Relaxed structures: HfAuCuZn

Films of HfAuCuZn with (110) faces were cut to different thicknesses. Each has the bulk's composition, and bare surfaces. The in-plane lattice was held at the bulk's, and all atoms relaxed.

HfAuCuZn (F-43m), relaxed in PBEsol (VASP):
{"group": "F-43m", "cell": {"a": 6.309}, "sites": [["Au", "4d", 0.25, 0.25, 0.75], ["Cu", "4c", 0.25, 0.25, 0.25], ["Hf", "4a", 0, 0, 0], ["Zn", "4b", 0, 0, 0.5]]}

The (110) surface of HfAuCuZn (F-43m), 4.5 Å film, relaxed in r2SCAN (VASP):
8
Lattice="6.3429 0 0 0 4.4851 0 0 0 15.2306" pbc="T T F"
Au 1.778 0 6.113
Cu 4.647 0 6.282
Zn 6.221 2.243 6.377
Hf 3.211 2.243 7.027
Hf 0.04 0 8.204
Zn 3.05 0 8.853
Cu 1.476 2.243 8.949
Au 4.949 2.243 9.118

The (110) surface of HfAuCuZn (F-43m), 4.5 Å film, relaxed in PBEsol (VASP):
8
Lattice="6.3095 0 0 0 4.4615 0 0 0 15.2306" pbc="T T F"
Au 1.757 0 6.136
Cu 4.62 0 6.284
Zn 6.212 2.231 6.393
Hf 3.186 2.231 7.018
Hf 0.031 0 8.213
Zn 3.057 0 8.838
Cu 1.465 2.231 8.946
Au 4.912 2.231 9.095

The (110) surface of HfAuCuZn (F-43m), 6.7 Å film, relaxed in r2SCAN (VASP):
12
Lattice="6.3429 0 0 0 4.4851 0 0 0 17.4611" pbc="T T F"
Cu 4.829 0 6.444
Au 1.596 0 6.509
Hf 3.177 2.243 6.462
Zn 0 2.243 6.658
Zn 3.122 0 8.731
Hf 6.283 0 8.731
Cu 1.704 2.243 8.731
Au 4.576 2.243 8.731
Zn 0 2.243 10.803
Au 1.596 0 10.952
Cu 4.829 0 11.017
Hf 3.177 2.243 10.999

The (110) surface of HfAuCuZn (F-43m), 6.7 Å film, relaxed in PBEsol (VASP):
12
Lattice="6.3095 0 0 0 4.4615 0 0 0 17.4611" pbc="T T F"
Au 1.583 0 6.519
Cu 4.791 0 6.48
Hf 3.156 2.231 6.467
Zn 0.01 2.231 6.671
Zn 3.109 0 8.731
Hf 6.254 0 8.731
Cu 1.702 2.231 8.731
Au 4.558 2.231 8.731
Zn 0.01 2.231 10.79
Au 1.583 0 10.942
Cu 4.791 0 10.981
Hf 3.156 2.231 10.994

The (110) surface of HfAuCuZn (F-43m), 8.9 Å film, relaxed in r2SCAN (VASP):
16
Lattice="6.3429 0 0 0 4.4851 0 0 0 19.6917" pbc="T T F"
Cu 4.896 0 6.014
Au 1.794 0 6.416
Zn 0.001 2.243 6.527
Hf 3.438 2.243 6.686
Hf 6.06 0 8.323
Zn 3.108 0 8.739
Cu 1.558 2.243 8.74
Au 4.518 2.243 9.104
Au 1.346 0 10.587
Cu 4.729 0 10.952
Zn 6.28 2.243 10.953
Hf 2.888 2.243 11.369
Hf 0.266 0 13.006
Zn 3.172 0 13.164
Au 4.965 2.243 13.276
Cu 1.725 2.243 13.678

The (110) surface of HfAuCuZn (F-43m), 8.9 Å film, relaxed in PBEsol (VASP):
16
Lattice="6.3095 0 0 0 4.4615 0 0 0 19.6917" pbc="T T F"
Cu 4.853 0 6.06
Au 1.759 0 6.422
Zn 0.004 2.231 6.56
Hf 3.389 2.231 6.706
Hf 6.053 0 8.346
Zn 3.107 0 8.718
Cu 1.55 2.231 8.772
Au 4.523 2.231 9.097
Au 1.368 0 10.594
Cu 4.705 0 10.92
Zn 6.262 2.231 10.974
Hf 2.898 2.231 11.346
Hf 0.235 0 12.986
Zn 3.159 0 13.132
Au 4.913 2.231 13.27
Cu 1.698 2.231 13.632
